Relaxed structures: ZrTi2ZnIn2

In ZrTi2ZnIn2, every Zn atom was replaced by Al, Cu, Ag or Cd. Each began in the structure of ZrTi2ZnIn2, and the atoms and the lattice relaxed within its symmetry.

ZrTi2AlIn2 (I4/mmm), relaxed in PBEsol (our DFT code):
{"group": "I4/mmm", "cell": {"a": 4.192, "c": 25.304}, "sites": [["Al", "4d", 0, 0.5, 0.25], ["In", "8g", 0, 0.5, 0.0832], ["Ti", "2a", 0, 0, 0], ["Ti", "2b", 0, 0, 0.5], ["Ti", "4e", 0, 0, 0.173], ["Zr", "4e", 0, 0, 0.3282]]}

ZrTi2AlIn2 (I4/mmm), relaxed in r2SCAN+SOC (our DFT code):
{"group": "I4/mmm", "cell": {"a": 4.224, "c": 25.577}, "sites": [["Al", "4d", 0, 0.5, 0.25], ["In", "8g", 0, 0.5, 0.0832], ["Ti", "2a", 0, 0, 0], ["Ti", "2b", 0, 0, 0.5], ["Ti", "4e", 0, 0, 0.1734], ["Zr", "4e", 0, 0, 0.328]]}

ZrTi2CuIn2 (I4/mmm), relaxed in PBEsol (our DFT code):
{"group": "I4/mmm", "cell": {"a": 4.195, "c": 24.323}, "sites": [["Cu", "4d", 0, 0.5, 0.25], ["In", "8g", 0, 0.5, 0.0861], ["Ti", "2a", 0, 0, 0], ["Ti", "2b", 0, 0, 0.5], ["Ti", "4e", 0, 0, 0.1772], ["Zr", "4e", 0, 0, 0.3214]]}

ZrTi2CuIn2 (I4/mmm), relaxed in r2SCAN+SOC (our DFT code):
{"group": "I4/mmm", "cell": {"a": 4.236, "c": 24.519}, "sites": [["Cu", "4d", 0, 0.5, 0.25], ["In", "8g", 0, 0.5, 0.0862], ["Ti", "2a", 0, 0, 0], ["Ti", "2b", 0, 0, 0.5], ["Ti", "4e", 0, 0, 0.1771], ["Zr", "4e", 0, 0, 0.3211]]}

ZrTi2AgIn2 (I4/mmm), relaxed in PBEsol (our DFT code):
{"group": "I4/mmm", "cell": {"a": 4.21, "c": 25.291}, "sites": [["Ag", "4d", 0, 0.5, 0.25], ["In", "8g", 0, 0.5, 0.0826], ["Ti", "2a", 0, 0, 0], ["Ti", "2b", 0, 0, 0.5], ["Ti", "4e", 0, 0, 0.1688], ["Zr", "4e", 0, 0, 0.3296]]}

ZrTi2AgIn2 (I4/mmm), relaxed in r2SCAN+SOC (our DFT code):
{"group": "I4/mmm", "cell": {"a": 4.246, "c": 25.588}, "sites": [["Ag", "4d", 0, 0.5, 0.25], ["In", "8g", 0, 0.5, 0.0825], ["Ti", "2a", 0, 0, 0], ["Ti", "2b", 0, 0, 0.5], ["Ti", "4e", 0, 0, 0.1682], ["Zr", "4e", 0, 0, 0.3297]]}

ZrTi2CdIn2 (I4/mmm), relaxed in PBEsol (our DFT code):
{"group": "I4/mmm", "cell": {"a": 4.216, "c": 25.873}, "sites": [["Cd", "4d", 0, 0.5, 0.25], ["In", "8g", 0, 0.5, 0.0807], ["Ti", "2a", 0, 0, 0], ["Ti", "2b", 0, 0, 0.5], ["Ti", "4e", 0, 0, 0.1654], ["Zr", "4e", 0, 0, 0.3342]]}

ZrTi2CdIn2 (I4/mmm), relaxed in BEEF-vdW (VASP):
{"group": "I4/mmm", "cell": {"a": 4.293, "c": 26.445}, "sites": [["Cd", "4d", 0, 0.5, 0.25], ["In", "8g", 0, 0.5, 0.0804], ["Ti", "2a", 0, 0, 0], ["Ti", "2b", 0, 0, 0.5], ["Ti", "4e", 0, 0, 0.1646], ["Zr", "4e", 0, 0, 0.3349]]}

ZrTi2CdIn2 (I4/mmm), relaxed in r2SCAN+SOC (our DFT code):
{"group": "I4/mmm", "cell": {"a": 4.257, "c": 26.137}, "sites": [["Cd", "4d", 0, 0.5, 0.25], ["In", "8g", 0, 0.5, 0.0807], ["Ti", "2a", 0, 0, 0], ["Ti", "2b", 0, 0, 0.5], ["Ti", "4e", 0, 0, 0.1654], ["Zr", "4e", 0, 0, 0.3342]]}

ZrTi2CdIn2 (I4/mmm), relaxed in HSE06 (our DFT code):
{"group": "I4/mmm", "cell": {"a": 4.249, "c": 26.272}, "sites": [["Cd", "4d", 0, 0.5, 0.25], ["In", "8g", 0, 0.5, 0.0807], ["Ti", "2a", 0, 0, 0], ["Ti", "2b", 0, 0, 0.5], ["Ti", "4e", 0, 0, 0.165], ["Zr", "4e", 0, 0, 0.3346]]}

ZrTi2CdIn2 (I4/mmm), relaxed in LDA (SIESTA):
{"group": "I4/mmm", "cell": {"a": 4.18, "c": 25.624}, "sites": [["Cd", "4d", 0, 0.5, 0.25], ["In", "8g", 0, 0.5, 0.0809], ["Ti", "2a", 0, 0, 0], ["Ti", "2b", 0, 0, 0.5], ["Ti", "4e", 0, 0, 0.1661], ["Zr", "4e", 0, 0, 0.3336]]}

ZrTi2CdIn2 (I4/mmm), held on the lattice of ZrTi2ZnIn2, relaxed in r2SCAN (our DFT code):
{"group": "I4/mmm", "cell": {"a": 4.242, "c": 24.981}, "sites": [["Cd", "4d", 0, 0.5, 0.25], ["In", "8g", 0, 0.5, 0.0807], ["Ti", "2a", 0, 0, 0], ["Ti", "2b", 0, 0, 0.5], ["Ti", "4e", 0, 0, 0.1654], ["Zr", "4e", 0, 0, 0.3338]]}

ZrTi2CdIn2 (I4/mmm), held on the lattice of ZrTi2ZnIn2, relaxed in PBEsol (our DFT code):
{"group": "I4/mmm", "cell": {"a": 4.203, "c": 24.735}, "sites": [["Cd", "4d", 0, 0.5, 0.25], ["In", "8g", 0, 0.5, 0.0807], ["Ti", "2a", 0, 0, 0], ["Ti", "2b", 0, 0, 0.5], ["Ti", "4e", 0, 0, 0.1654], ["Zr", "4e", 0, 0, 0.3339]]}

ZrTi2CdIn2 (I4/mmm), held on the lattice of ZrTi2ZnIn2, relaxed in r2SCAN+SOC (our DFT code):
{"group": "I4/mmm", "cell": {"a": 4.241, "c": 24.976}, "sites": [["Cd", "4d", 0, 0.5, 0.25], ["In", "8g", 0, 0.5, 0.0807], ["Ti", "2a", 0, 0, 0], ["Ti", "2b", 0, 0, 0.5], ["Ti", "4e", 0, 0, 0.1654], ["Zr", "4e", 0, 0, 0.3338]]}
